Relaxed structures: Zr2S

Hydrostatic pressure was applied to Zr2S. The atoms and the lattice relaxed at each pressure.

Zr2S (P63/mmc), relaxed in OFR2 (VASP):
{"group": "P6_3/mmc", "cell": {"a": 3.419, "c": 11.875}, "sites": [["S", "2b", 0, 0, 0.25], ["Zr", "4f", "1/3", "2/3", 0.1029]]}

Zr2S (P63/mmc), relaxed in HSE12s (our DFT code):
{"group": "P6_3/mmc", "cell": {"a": 3.428, "c": 11.865}, "sites": [["S", "2b", 0, 0, 0.25], ["Zr", "4f", "1/3", "2/3", 0.1034]]}

Zr2S (P63/mmc), at 2.5 GPa, relaxed in r2SCAN (our DFT code):
{"group": "P6_3/mmc", "cell": {"a": 3.42, "c": 11.87}, "sites": [["S", "2b", 0, 0, 0.25], ["Zr", "4f", "1/3", "2/3", 0.1027]]}

Zr2S (P63/mmc), at 2.5 GPa, relaxed in PBEsol (our DFT code):
{"group": "P6_3/mmc", "cell": {"a": 3.377, "c": 11.766}, "sites": [["S", "2b", 0, 0, 0.25], ["Zr", "4f", "1/3", "2/3", 0.1039]]}

Zr2S (P63/mmc), at 2.5 GPa, relaxed in r2SCAN+SOC (our DFT code):
{"group": "P6_3/mmc", "cell": {"a": 3.421, "c": 11.868}, "sites": [["S", "2b", 0, 0, 0.25], ["Zr", "4f", "1/3", "2/3", 0.1027]]}

Zr2S (P63/mmc), at 2.5 GPa, relaxed in OFR2 (VASP):
{"group": "P6_3/mmc", "cell": {"a": 3.394, "c": 11.824}, "sites": [["S", "2b", 0, 0, 0.25], ["Zr", "4f", "1/3", "2/3", 0.1027]]}

Zr2S (P63/mmc), at 2.5 GPa, relaxed in HSE06 (our DFT code):
{"group": "P6_3/mmc", "cell": {"a": 3.404, "c": 11.816}, "sites": [["S", "2b", 0, 0, 0.25], ["Zr", "4f", "1/3", "2/3", 0.1027]]}

Zr2S (P63/mmc), at 2.5 GPa, relaxed in HSE12s (our DFT code):
{"group": "P6_3/mmc", "cell": {"a": 3.405, "c": 11.812}, "sites": [["S", "2b", 0, 0, 0.25], ["Zr", "4f", "1/3", "2/3", 0.1033]]}

Zr2S (P63/mmc), at 5 GPa, relaxed in r2SCAN (our DFT code):
{"group": "P6_3/mmc", "cell": {"a": 3.397, "c": 11.82}, "sites": [["S", "2b", 0, 0, 0.25], ["Zr", "4f", "1/3", "2/3", 0.1026]]}

Zr2S (P63/mmc), at 5 GPa, relaxed in PBEsol (our DFT code):
{"group": "P6_3/mmc", "cell": {"a": 3.353, "c": 11.721}, "sites": [["S", "2b", 0, 0, 0.25], ["Zr", "4f", "1/3", "2/3", 0.1037]]}

Zr2S (P63/mmc), at 5 GPa, relaxed in r2SCAN+SOC (our DFT code):
{"group": "P6_3/mmc", "cell": {"a": 3.397, "c": 11.818}, "sites": [["S", "2b", 0, 0, 0.25], ["Zr", "4f", "1/3", "2/3", 0.1026]]}

Zr2S (P63/mmc), at 5 GPa, relaxed in OFR2 (VASP):
{"group": "P6_3/mmc", "cell": {"a": 3.37, "c": 11.779}, "sites": [["S", "2b", 0, 0, 0.25], ["Zr", "4f", "1/3", "2/3", 0.1025]]}

Zr2S (P63/mmc), at 5 GPa, relaxed in HSE06 (our DFT code):
{"group": "P6_3/mmc", "cell": {"a": 3.381, "c": 11.77}, "sites": [["S", "2b", 0, 0, 0.25], ["Zr", "4f", "1/3", "2/3", 0.1026]]}

Zr2S (P63/mmc), at 5 GPa, relaxed in HSE12s (our DFT code):
{"group": "P6_3/mmc", "cell": {"a": 3.382, "c": 11.766}, "sites": [["S", "2b", 0, 0, 0.25], ["Zr", "4f", "1/3", "2/3", 0.1031]]}

Zr2S (P63/mmc), at 7.5 GPa, relaxed in r2SCAN (our DFT code):
{"group": "P6_3/mmc", "cell": {"a": 3.375, "c": 11.773}, "sites": [["S", "2b", 0, 0, 0.25], ["Zr", "4f", "1/3", "2/3", 0.1024]]}

Zr2S (P63/mmc), at 7.5 GPa, relaxed in PBEsol (our DFT code):
{"group": "P6_3/mmc", "cell": {"a": 3.331, "c": 11.68}, "sites": [["S", "2b", 0, 0, 0.25], ["Zr", "4f", "1/3", "2/3", 0.1035]]}

Zr2S (P63/mmc), at 7.5 GPa, relaxed in r2SCAN+SOC (our DFT code):
{"group": "P6_3/mmc", "cell": {"a": 3.375, "c": 11.772}, "sites": [["S", "2b", 0, 0, 0.25], ["Zr", "4f", "1/3", "2/3", 0.1024]]}

Zr2S (P63/mmc), at 7.5 GPa, relaxed in OFR2 (VASP):
{"group": "P6_3/mmc", "cell": {"a": 3.348, "c": 11.737}, "sites": [["S", "2b", 0, 0, 0.25], ["Zr", "4f", "1/3", "2/3", 0.1023]]}

Zr2S (P63/mmc), at 7.5 GPa, relaxed in HSE06 (our DFT code):
{"group": "P6_3/mmc", "cell": {"a": 3.359, "c": 11.725}, "sites": [["S", "2b", 0, 0, 0.25], ["Zr", "4f", "1/3", "2/3", 0.1024]]}

Zr2S (P63/mmc), at 7.5 GPa, relaxed in HSE12s (our DFT code):
{"group": "P6_3/mmc", "cell": {"a": 3.361, "c": 11.722}, "sites": [["S", "2b", 0, 0, 0.25], ["Zr", "4f", "1/3", "2/3", 0.1029]]}

Zr2S (P63/mmc), at 10 GPa, relaxed in r2SCAN (our DFT code):
{"group": "P6_3/mmc", "cell": {"a": 3.354, "c": 11.73}, "sites": [["S", "2b", 0, 0, 0.25], ["Zr", "4f", "1/3", "2/3", 0.1022]]}

Zr2S (P63/mmc), at 10 GPa, relaxed in PBEsol (our DFT code):
{"group": "P6_3/mmc", "cell": {"a": 3.31, "c": 11.642}, "sites": [["S", "2b", 0, 0, 0.25], ["Zr", "4f", "1/3", "2/3", 0.1032]]}

Zr2S (P63/mmc), at 10 GPa, relaxed in r2SCAN+SOC (our DFT code):
{"group": "P6_3/mmc", "cell": {"a": 3.354, "c": 11.729}, "sites": [["S", "2b", 0, 0, 0.25], ["Zr", "4f", "1/3", "2/3", 0.1023]]}

Zr2S (P63/mmc), at 10 GPa, relaxed in OFR2 (VASP):
{"group": "P6_3/mmc", "cell": {"a": 3.328, "c": 11.697}, "sites": [["S", "2b", 0, 0, 0.25], ["Zr", "4f", "1/3", "2/3", 0.1021]]}

Zr2S (P63/mmc), at 10 GPa, relaxed in HSE06 (our DFT code):
{"group": "P6_3/mmc", "cell": {"a": 3.34, "c": 11.683}, "sites": [["S", "2b", 0, 0, 0.25], ["Zr", "4f", "1/3", "2/3", 0.1023]]}

Zr2S (P63/mmc), at 10 GPa, relaxed in HSE12s (our DFT code):
{"group": "P6_3/mmc", "cell": {"a": 3.342, "c": 11.68}, "sites": [["S", "2b", 0, 0, 0.25], ["Zr", "4f", "1/3", "2/3", 0.1028]]}
